Magnetic moments of GdHo2AlO6 (Cmc21)

The starting structure is that of Ho3GaO6 (Cmc21), with the Ho on one of its sites replaced by Gd, and Ga replaced by Al.

VASP relaxed the atoms and the lattice in PBE+U, with PBE PAW potentials (O, Al, Gd, Ho_3), a 520 eV cutoff, Gaussian smearing of 0.05 eV, U = 6 eV on Gd f and 3×3×4 k-points along the computed cell's own vectors. The spins are collinear and spin–orbit coupling is left out, so no moment has an orbital part. An atom's moment is the part within a sphere round it, so the atoms' moments needn't add up to the cell's. In a test, a search of spin orders like the one below ended with antiparallel spins for three in four known antiferromagnets, and with parallel ones for seven in eight ferromagnets.

Computing times, on virtual CPUs of a shared Intel Xeon server
Method | k-points | Work | Runs | Total CPU time
PBE+U (VASP) | 3×3×4 | 1 cell of 20 atoms, relaxed | 3 | 2.5 h
A total includes any relaxation, mostly from another method's geometry, and further runs for band edges, spin states, other properties or references, whose cells and meshes can differ.

The 4f electrons of Ho are frozen in the core, as in Ho³⁺, so no computed moment includes theirs. By Hund's rules the free ion has 10 μB, from spin and orbit together, and a crystal's field can lower that. The PBE+U formation energy is against the pure elements, each relaxed by the same method. It includes the fitted corrections of Wang et al. (2021) that the Materials Project uses: −0.687 eV for each O. In a test on known compounds, such values lay typically 0.05 eV per atom from measured enthalpies, and over 0.18 in one case of ten. It doesn't show whether the crystal is stable against other compounds.

The crystal is orthorhombic (Cmc21). Its 20-atom cell in JSON:
{"lattice_angstrom": [[4.4282, -5.59, 0.0], [4.4282, 5.59, 0.0], [0.0, 0.0, 5.407]], "species": ["O", "O", "O", "O", "O", "O", "O", "O", "O", "O", "O", "O", "Al", "Al", "Gd", "Gd", "Ho", "Ho", "Ho", "Ho"], "fractional": [[0.7902, 0.2098, 0.8159], [0.2098, 0.7902, 0.3159], [0.9559, 0.0441, 0.3578], [0.0441, 0.9559, 0.8578], [0.3227, 0.3498, 0.2918], [0.6773, 0.6502, 0.7918], [0.6502, 0.6773, 0.2918], [0.3498, 0.3227, 0.7918], [0.4154, 0.8956, 0.8294], [0.5846, 0.1044, 0.3294], [0.1044, 0.5846, 0.8294], [0.8956, 0.4154, 0.3294], [0.8082, 0.1918, 0.4881], [0.1918, 0.8082, 0.9881], [0.6055, 0.3945, 0.0659], [0.3945, 0.6055, 0.5659], [0.087, 0.298, 0.0231], [0.913, 0.702, 0.5231], [0.702, 0.913, 0.0231], [0.298, 0.087, 0.5231]]}

Spin moments in μB, without the 4f electrons of Ho, in the same order of atoms:
PBE+U: −0.01 −0.01 0.00 0.00 −0.02 −0.02 −0.02 −0.02 0.00 0.00 0.00 0.00 0.00 0.00 6.84 6.84 0.00 0.00 0.00 0.00

Property | Method and value
Net spin moment of the 20-atom cell, without the 4f electrons of Ho | PBE+U gives 14.00 μB
Formation energy | PBE+U gives −3.852 eV/atom
Volume | PBE+U gives 13.38 Å³ per atom

In PBE+U the state given has parallel spins, and a gap at the computed k-points. Its spins started with sizes of 7 μB on Gd. The crystal was first relaxed from a start with parallel spins, and one other pattern of signs was then tried at that geometry. The first state is the one given. The other had antiparallel spins that cancel, and lay within 1 meV per atom of Gd of it, above or below. So small a difference leaves the true order open. The relaxation kept the symmetry of the atoms and their starting spins. Any distortions of under 0.02 Å were then averaged out.